Relaxed structures: BaCo2As2

The amount of Zn in BaCo2As2 was varied, by putting it in place of one Co atom in cells of 25 and 10 atoms. In each cell the atoms and the lattice relaxed.

BaCo2As2 (I4/mmm), spin-polarized, relaxed in PBE (VASP):
{"group": "I4/mmm", "cell": {"a": 3.972, "c": 12.581}, "sites": [["As", "4e", 0, 0, 0.3468], ["Ba", "2a", 0, 0, 0], ["Co", "4d", 0, 0.5, 0.25]]}

Zn substituting for Co in BaCo2As2 (I4/mmm), 10% Zn, spin-polarized, relaxed in PBE (VASP):
{"group": "I-4", "cell": {"a": 8.947, "c": 12.597}, "sites": [["As", "4e", 0, 0, 0.3461], ["As", "8g", 0.1001, 0.7004, 0.8456], ["As", "8g", 0.1054, 0.7115, 0.1472], ["Ba", "2a", 0, 0, 0], ["Ba", "8g", 0.0981, 0.7005, 0.4999], ["Co", "2d", 0, 0.5, 0.75], ["Co", "8g", 0.0985, 0.2015, 0.7489], ["Co", "8g", 0.1007, 0.1989, 0.2505], ["Zn", "2c", 0, 0.5, 0.25]]}

Zn substituting for Co in BaCo2As2 (I4/mmm), 25% Zn, spin-polarized, relaxed in PBE (VASP):
10
Lattice="-4.0169 4.0169 0 -4.0494 -4.0494 0 2.0247 2.0247 6.338" pbc="T T T"
Ba -4.046 -0.003 0
Ba -4.004 4.004 0
As -2.133 -2.024 1.878
As -1.9 2.008 1.878
Co -2.017 -0.008 3.169
Zn -4.025 2 3.169
Co 0.008 2.017 3.169
Co -2 4.025 3.169
As -4.033 -0.125 4.46
As 0 0.108 4.46
